H2SnMoO6 (R-3)

The starting structure is that of LiNbO3 (R-3c), with Nb replaced by equal parts of Sn and Mo and Li replaced by H in one ordered arrangement.

The geometry is from PBE (GPAW, 800 eV cutoff) under symmetry constraints. Single-point runs followed with G0W0@PBE (VASP). Values from the machine-learned potential SevenNet-l3i5 and r2SCAN (our DFT code) follow a separate relaxation.

Computing times, on virtual CPUs of a shared Intel Xeon (Granite Rapids) server
Method | k-points | One run
PBE (GPAW) | 7×7×7 | not given
r2SCAN (our DFT code) | 7×7×7 | 45 s on 1 CPU
HSE06 (our DFT code) | 4×4×4 | 2.6 min on 1 CPU
G0W0@PBE (VASP) | 3×3×3 | not given
SevenNet-l3i5 | n/a | under 1 s on 1 CPU
One run is the wall time to compute the 10-atom cell from scratch, at fixed geometry with those k-points, plus any analysis of its bands, orbitals and charges, which differs between methods.

A machine-learned potential finds that this structure, once disturbed, distorts and gains at least 235 meV per atom. The G0W0@PBE k-mesh misses a band edge, which was reached by a step of 0.34 eV along the PBE bands.

The crystal is trigonal (R-3). Its primitive cell in POSCAR format:
H2SnMoO6
1.0
2.3428 1.3526 4.7664
-2.3428 1.3526 4.7664
0 -2.7053 4.7664
H O Mo Sn
2 6 1 1
Direct
0.2458 0.2458 0.2458
0.7542 0.7542 0.7542
0.7365 0.0722 0.4539
0.4539 0.7365 0.0722
0.2635 0.9278 0.5461
0.9278 0.5461 0.2635
0.5461 0.2635 0.9278
0.0722 0.4539 0.7365
0.5 0.5 0.5
0 0 0

Sn has 6 O at 2.10 Å; Mo has 6 O at 1.93 Å; H has 3 O at 1.45 Å.

Property | PBE | G0W0@PBE | SevenNet-l3i5 | r2SCAN
Band gap (eV) | 1.66 | 2.56 | n/a | 2.08
Formation energy (eV/atom) | −1.241 | n/a | n/a | −1.378
Volume per atom (Å³) | 9.06 | n/a | 9.30 | 8.82

In PBE the gap is indirect; the valence edge is mainly O p; the conduction edge is mainly Mo d and O p.

At 0 K, SevenNet-l3i5 finds it unstable, with imaginary vibration at the zone centre (down to 1514i cm⁻¹).